Ti4B3C (Pm-3m)

Ti4B3C was derived from HfC (Fm-3m) by replacing 75% of the C by B in an ordered pattern, then replacing Hf by Ti.

We optimised the atoms and lattice with plane-wave r2SCAN in VASP, keeping the symmetry. We then ran RPA@r2SCAN (VASP) on the result. For comparison we relaxed it with PBEsol (VASP) and the machine-learned potential PET-OMAD-S.

Computing times, on virtual CPUs of a shared AMD EPYC server
Method | k-points | One run
r2SCAN (VASP) | 7×7×7 | not given
PBEsol (VASP) | 7×7×7 | not given
MS2 (GPAW) | 7×7×7 | 6.6 min on 2 CPUs
RPA@r2SCAN (VASP) | n/a | not given
PET-OMAD-S | n/a | under 1 s on 1 CPU
One run is the wall time to compute the 8-atom cell from scratch, at fixed geometry with those k-points, plus any analysis of its bands, orbitals and charges, which differs between methods. The RPA's time for a cell covers about twenty starts of its program, on the primitive cell and several k-meshes, which count as one run.

The formation energy's elemental references include diamond-cubic C. The RPA's numerical error is about 5 meV per atom in a crystal with a clear gap and 15 in one without, or at times three times that, so it doesn't resolve smaller differences. Optical values are for the mean permittivity over polarisations, from direct transitions, broadened by 0.1 eV or more, and lack excitons, local fields and phonons. They have a k-mesh of their own (18×18×18), which can leave them a few per cent off. Free electrons have Gaussian fillings of 0.2 eV here, and an assumed damping of 0.1 eV. In tests on known metals, the reflectance of orange or red light was typically 5 points off, but up to 30 in coloured ones such as copper and gold. In tests on known crystals, the index and extinction at 193 nm were typically 0.1 off, and at times 0.6.

Property | r2SCAN | PBEsol | RPA@r2SCAN | PET-OMAD-S
Formation energy (eV/atom) | −0.512 | −0.460 | −0.424 | −0.455
Volume per atom (Å³) | 11.22 | 10.91 | n/a | 10.93
Reflectance at 589 nm (%) | 45.8 | 47.2 | n/a | n/a
Refractive index at 589 nm | 2.03 | 2.49 | n/a | n/a
Extinction coefficient at 193 nm | 2.44 | 2.87 | n/a | n/a
Bulk modulus (GPa) | n/a | 202 | n/a | 195

It has no band gap in r2SCAN, and the states at the Fermi level are mainly Ti d and B p.

At 0 K, PET-OMAD-S finds no imaginary vibration in a supercell of 64 atoms.

{"space_group": "Pm-3m (No. 221)", "abc_angstrom": [4.478, 4.478, 4.478], "angles": [90, 90, 90], "sites": [["B", "3d", 0, 0, 0.5], ["C", "1b", 0.5, 0.5, 0.5], ["Ti", "3c", 0, 0.5, 0.5], ["Ti", "1a", 0, 0, 0]]}